Relaxed structures: Pb2CGe

In Pb2CGe, a fraction x of the Pb atoms was replaced by Sn. Every composition used one cell of 8 atoms with 4 of these sites, and the atoms and the lattice relaxed.

Pb2CGe (R3m), relaxed in PBEsol (VASP):
{"group": "R3m", "cell": {"a": 4.029, "c": 21.117}, "sites": [["C", "3a", 0, 0, 0.5007], ["Ge", "3a", 0, 0, 0.0043], ["Pb", "3a", 0, 0, 0.1361], ["Pb", "3a", 0, 0, 0.6089]]}

SnPbCGe (R3m), relaxed in PBEsol (VASP):
{"group": "R3m", "cell": {"a": 3.447, "c": 25.766}, "sites": [["C", "3a", 0, 0, 0.4976], ["Ge", "3a", 0, 0, 0.0279], ["Pb", "3a", 0, 0, 0.5892], ["Sn", "3a", 0, 0, 0.1352]]}
